Relaxed structures: EuBi3

Biaxial strain was applied to EuBi3 in the (001) plane. Positive strain is tensile. The atoms and the rest of the lattice relaxed, so that the only stress is the imposed one.

EuBi3 (P4/mmm), -1.5% biaxial strain in the (001) plane, spin-polarized, relaxed in PBEsol (doubtful: the k-mesh, or the interpolation on it, may be too coarse):
{"group": "P4/mmm", "cell": {"a": 4.822, "c": 5.084}, "sites": [["Bi", "1c", 0.5, 0.5, 0], ["Bi", "2e", 0, 0.5, 0.5], ["Eu", "1a", 0, 0, 0]]}

EuBi3 (P4/mmm), -1.5% biaxial strain in the (001) plane, spin-polarized, relaxed in r2SCAN (doubtful: the k-mesh, or the interpolation on it, may be too coarse):
{"group": "P4/mmm", "cell": {"a": 4.874, "c": 5.208}, "sites": [["Bi", "1c", 0.5, 0.5, 0], ["Bi", "2e", 0, 0.5, 0.5], ["Eu", "1a", 0, 0, 0]]}

EuBi3 (P4/mmm), -0.75% biaxial strain in the (001) plane, spin-polarized, relaxed in PBEsol (doubtful: the k-mesh, or the interpolation on it, may be too coarse):
{"group": "P4/mmm", "cell": {"a": 4.859, "c": 5.031}, "sites": [["Bi", "1c", 0.5, 0.5, 0], ["Bi", "2e", 0, 0.5, 0.5], ["Eu", "1a", 0, 0, 0]]}

EuBi3 (P4/mmm), -0.75% biaxial strain in the (001) plane, spin-polarized, relaxed in r2SCAN (doubtful: the k-mesh, or the interpolation on it, may be too coarse):
{"group": "P4/mmm", "cell": {"a": 4.911, "c": 5.156}, "sites": [["Bi", "1c", 0.5, 0.5, 0], ["Bi", "2e", 0, 0.5, 0.5], ["Eu", "1a", 0, 0, 0]]}

EuBi3 (P4/mmm), +0.75% biaxial strain in the (001) plane, spin-polarized, relaxed in PBEsol (doubtful: the k-mesh, or the interpolation on it, may be too coarse):
{"group": "P4/mmm", "cell": {"a": 4.932, "c": 4.918}, "sites": [["Bi", "1c", 0.5, 0.5, 0], ["Bi", "2e", 0, 0.5, 0.5], ["Eu", "1a", 0, 0, 0]]}

EuBi3 (P4/mmm), +1.5% biaxial strain in the (001) plane, spin-polarized, relaxed in PBEsol (doubtful: the k-mesh, or the interpolation on it, may be too coarse):
{"group": "P4/mmm", "cell": {"a": 4.969, "c": 4.861}, "sites": [["Bi", "1c", 0.5, 0.5, 0], ["Bi", "2e", 0, 0.5, 0.5], ["Eu", "1a", 0, 0, 0]]}

EuBi3 (P4/mmm), +1.5% biaxial strain in the (001) plane, other dimensions held, spin-polarized, relaxed in PBEsol (doubtful: the k-mesh, or the interpolation on it, may be too coarse):
{"group": "P4/mmm", "cell": {"a": 4.969, "c": 4.975}, "sites": [["Bi", "1c", 0.5, 0.5, 0], ["Bi", "2e", 0, 0.5, 0.5], ["Eu", "1a", 0, 0, 0]]}
